Relaxed structures: Sc4ZrN4

Films of Sc4ZrN4 were cut with (001), (100) or (101) faces. Each has the bulk's composition, and bare surfaces. Indices refer to the conventional cell of the ordered crystal (I4/m). The in-plane lattice was held at the bulk's, and all atoms relaxed.

The (001) surface of Sc4ZrN4 (I4/m), 8.9 Å film, relaxed in r2SCAN:
36
Lattice="7.191 0 0 0 7.191 0 0 0 19.7076" pbc="T T F"
Zr 3.596 3.596 6.431
N 2.89 1.481 6.482
N 5.71 2.89 6.482
N 1.481 4.302 6.482
N 4.302 5.71 6.482
Sc 4.928 0.787 6.556
Sc 0.787 2.263 6.556
Sc 6.404 4.928 6.556
Sc 2.263 6.404 6.556
Zr 0 0 8.701
N 5.024 0.721 8.699
N 0.721 2.167 8.699
N 6.47 5.024 8.699
N 2.167 6.47 8.699
Sc 2.819 1.355 8.752
Sc 5.836 2.819 8.752
Sc 1.355 4.372 8.752
Sc 4.372 5.836 8.752
Sc 4.95 0.777 10.955
N 2.874 1.428 11.009
Sc 0.777 2.241 10.955
N 5.763 2.874 11.009
Zr 3.596 3.596 11.007
N 1.428 4.317 11.009
Sc 6.414 4.95 10.955
N 4.317 5.763 11.009
Sc 2.241 6.414 10.955
N 5.077 0.706 13.226
Sc 2.808 1.332 13.152
N 0.706 2.114 13.226
Sc 5.859 2.808 13.152
Sc 1.332 4.383 13.152
N 6.485 5.077 13.226
Sc 4.383 5.859 13.152
N 2.114 6.485 13.226
Zr 0 0 13.277

The (001) surface of Sc4ZrN4 (I4/m), 8.9 Å film, relaxed in PBEsol:
36
Lattice="7.1325 0 0 0 7.1325 0 0 0 19.7076" pbc="T T F"
N 2.862 1.463 6.498
N 5.669 2.862 6.498
Zr 3.566 3.566 6.465
N 1.463 4.27 6.498
N 4.27 5.669 6.498
Sc 4.888 0.778 6.576
Sc 0.778 2.245 6.576
Sc 6.355 4.888 6.576
Sc 2.245 6.355 6.576
Zr 0 0 8.708
N 4.986 0.716 8.708
N 0.716 2.147 8.708
N 6.417 4.986 8.708
N 2.147 6.417 8.708
Sc 2.798 1.345 8.758
Sc 5.788 2.798 8.758
Sc 1.345 4.335 8.758
Sc 4.335 5.788 8.758
Sc 4.911 0.768 10.95
Sc 0.768 2.221 10.95
Sc 6.364 4.911 10.95
Sc 2.221 6.364 10.95
N 2.851 1.419 10.999
N 5.713 2.851 10.999
Zr 3.566 3.566 10.999
N 1.419 4.282 10.999
N 4.282 5.713 10.999
Sc 2.789 1.322 13.131
Sc 5.811 2.789 13.131
Sc 1.322 4.344 13.131
Sc 4.344 5.811 13.131
Zr 0 0 13.243
N 5.029 0.704 13.209
N 0.704 2.103 13.209
N 6.429 5.029 13.209
N 2.103 6.429 13.209

The (100) surface of Sc4ZrN4 (I4/m), 10.7 Å film, relaxed in r2SCAN:
27
Lattice="4.5003 0 0 0 7.191 0 0 0 23.0316" pbc="T T F"
N 0 0.504 6.575
Sc 2.25 0.55 6.596
N 2.25 5.717 7.285
Sc 0 5.831 7.302
Zr 2.25 3.698 8.036
N 2.25 1.515 8.497
Sc 0 1.384 8.606
N 0 6.493 9.378
Sc 2.25 6.462 9.379
N 2.25 4.309 10.05
Sc 0 4.375 10.208
Sc 2.25 2.242 10.726
N 0 2.159 10.778
Zr 0 0 11.516
Sc 2.25 4.949 12.306
N 0 5.032 12.254
Sc 0 2.816 12.823
N 2.25 2.882 12.982
N 0 0.698 13.654
Sc 2.25 0.729 13.653
Sc 0 5.807 14.425
N 2.25 5.676 14.534
Zr 2.25 3.493 14.996
Sc 0 1.36 15.729
N 2.25 1.475 15.747
Sc 2.25 6.641 16.436
N 0 6.687 16.457

The (100) surface of Sc4ZrN4 (I4/m), 10.7 Å film, relaxed in PBEsol:
27
Lattice="4.4733 0 0 0 7.1325 0 0 0 23.0316" pbc="T T F"
N 0 0.52 6.615
Sc 2.237 0.56 6.642
N 2.237 5.673 7.309
Sc 0 5.789 7.333
Zr 2.237 3.664 8.072
N 2.237 1.494 8.539
Sc 0 1.372 8.64
N 0 6.439 9.391
Sc 2.237 6.415 9.391
N 2.237 4.274 10.064
Sc 0 4.341 10.212
Sc 2.237 2.221 10.737
N 0 2.134 10.787
Zr 0 0 11.516
N 0 4.998 12.245
Sc 2.237 4.911 12.295
Sc 0 2.792 12.819
N 2.237 2.859 12.968
N 0 0.693 13.641
Sc 2.237 0.718 13.64
Sc 0 5.76 14.391
N 2.237 5.638 14.492
Zr 2.237 3.469 14.959
Sc 0 1.344 15.698
N 2.237 1.46 15.722
N 0 6.613 16.417
Sc 2.237 6.572 16.389

The (101) surface of Sc4ZrN4 (I4/m), 11.4 Å film, relaxed in r2SCAN:
27
Lattice="5.5605 0.0012 0 -0.9118 5.4852 0 0 0 23.5422" pbc="T T F"
Sc 3.471 3.514 6.593
N 1.783 2.354 7.019
Sc 0.059 1.047 7.277
N 2.746 5.12 7.618
Zr 0.844 3.991 7.862
N 4.576 2.678 8.239
Sc 2.792 1.335 8.635
N 0.875 0.221 9.069
Sc 3.754 4.473 9.491
Sc -0.142 1.886 10.295
N 3.662 0.676 10.627
Sc 0.873 4.991 11.045
N 4.583 3.639 11.395
Zr 2.74 2.391 11.771
N 0.897 1.144 12.147
Sc 3.695 5.277 12.497
N 1.818 4.107 12.915
Sc 0.061 2.895 13.247
Sc 1.726 0.31 14.051
N 4.604 4.561 14.473
Sc 2.687 3.448 14.908
N 0.903 2.105 15.303
Zr 4.635 0.792 15.68
N 1.822 5.148 15.924
Sc -0.14 3.734 16.266
N 3.696 2.429 16.523
Sc 2.009 1.269 16.949

The (101) surface of Sc4ZrN4 (I4/m), 11.4 Å film, relaxed in PBEsol:
27
Lattice="5.5172 -0.0004 0 -0.9063 5.4422 0 0 0 23.5422" pbc="T T F"
Sc 3.448 3.461 6.632
N 1.772 2.33 7.032
Sc 0.053 1.04 7.323
N 2.736 5.081 7.63
Zr 0.856 3.953 7.934
N 4.546 2.653 8.272
Sc 2.773 1.319 8.661
N 0.873 0.22 9.094
Sc 3.731 4.433 9.507
Sc -0.14 1.87 10.305
N 3.633 0.668 10.637
Sc 0.865 4.953 11.053
N 4.546 3.607 11.397
Zr 2.718 2.372 11.771
N 0.889 1.136 12.146
Sc 3.664 5.233 12.489
N 1.802 4.076 12.905
Sc 0.058 2.873 13.237
Sc 1.705 0.31 14.036
N 4.562 4.524 14.449
Sc 2.662 3.425 14.881
N 0.89 2.09 15.271
Zr 4.579 0.79 15.608
N 1.793 5.105 15.912
Sc -0.135 3.703 16.219
N 3.663 2.413 16.51
Sc 1.987 1.282 16.91
